Relaxed structures: TiCoSi

One point defect at a time was put into TiCoSi: Si vacancy (next to 3 Co and 6 Ti); O interstitial. The perfect cell has 27 atoms. Its lattice was held, and the atoms relaxed.

A neutral Si vacancy (next to 3 Co and 6 Ti) in TiCoSi (P31m), 27-atom cell, relaxed in r2SCAN (VASP):
{"group": "R3", "cell": {"a": 10.35, "c": 11.115}, "sites": [["Co", "9b", 0.1588, 0.4152, 0.0018], ["Co", "9b", 0.1612, 0.41, 0.6663], ["Co", "9b", 0.1645, 0.4109, 0.333], ["Si", "3a", 0, 0, 0.3414], ["Si", "3a", 0, 0, 0.9923], ["Si", "9b", 0.0001, 0.3307, 0.8337], ["Si", "9b", 0.0121, 0.6776, 0.9994], ["Ti", "9b", 0.0337, 0.8539, 0.8147], ["Ti", "9b", 0.0345, 0.8542, 0.5173], ["Ti", "9b", 0.0417, 0.858, 0.167]]}

A neutral Si vacancy (next to 3 Co and 6 Ti) in TiCoSi (P31m), 27-atom cell, relaxed in PBEsol (Quantum ESPRESSO):
{"group": "R3", "cell": {"a": 10.311, "c": 11.048}, "sites": [["Co", "9b", 0.1582, 0.4152, 0.0021], ["Co", "9b", 0.1612, 0.4099, 0.6664], ["Co", "9b", 0.1653, 0.4121, 0.3324], ["Si", "3a", 0, 0, 0.3414], ["Si", "3a", 0, 0, 0.9926], ["Si", "9b", 0.0003, 0.3299, 0.8337], ["Si", "9b", 0.0123, 0.678, 0.9993], ["Ti", "9b", 0.0333, 0.8536, 0.8147], ["Ti", "9b", 0.0353, 0.8547, 0.5172], ["Ti", "9b", 0.0428, 0.8586, 0.1673]]}
